Relaxed structures: InGa3Se2S2

The amount of Ge in InGa3Se2S2 was varied, by putting it in place of one Ga atom (next to 1 In and 3 Se) in cells of 32 and 16 atoms. In each cell the atoms and the lattice relaxed.

Ge substituting for Ga (next to 1 In and 3 Se) in InGa3Se2S2 (P3m1), 8.33% Ge, relaxed in PBE+D3(BJ) (GPAW):
{"group": "P3m1", "cell": {"a": 7.532, "c": 15.899}, "sites": [["Ga", "1a", 0, 0, 0.6791], ["Ga", "1a", 0, 0, 0.8335], ["Ga", "3d", 0.0001, 0.5001, 0.8332], ["Ga", "3d", 0.0003, 0.5002, 0.6786], ["Ga", "3d", 0.1664, 0.3328, 0.3285], ["Ge", "1c", "2/3", "1/3", 0.3382], ["In", "1c", "2/3", "1/3", 0.1633], ["In", "3d", 0.1676, 0.3352, 0.164], ["S", "1a", 0, 0, 0.0872], ["S", "1c", "2/3", "1/3", 0.8969], ["S", "3d", 0.0018, 0.5009, 0.0848], ["S", "3d", 0.1668, 0.3335, 0.8971], ["Se", "1a", 0, 0, 0.4043], ["Se", "1c", "2/3", "1/3", 0.6036], ["Se", "3d", 0.0138, 0.5069, 0.4082], ["Se", "3d", 0.1664, 0.3327, 0.6036]]}

Ge substituting for Ga (next to 1 In and 3 Se) in InGa3Se2S2 (P3m1), 16.7% Ge, relaxed in PBE+D3(BJ) (GPAW):
16
Lattice="1.8566 -3.2451 -0.0348 1.8566 3.2451 0.0348 0 0.3389 31.6963" pbc="T T T"
S 2.077 -1.228 1.417
In 0.22 -0.14 2.735
Ge 2.077 -0.449 5.084
Se 2.077 1.621 6.54
Se 0.22 0.463 9.497
Ga 2.077 -0.638 10.696
Ga 2.077 -0.659 13.152
S 0.22 0.417 14.195
S 2.077 -0.719 17.193
In 0.22 0.357 18.475
Ga 0.22 0.326 21.089
Se 2.077 -0.775 22.288
Se 0.22 0.266 25.451
Ga 2.077 -0.835 26.651
Ga 2.077 -0.862 29.106
S 0.22 0.214 30.149
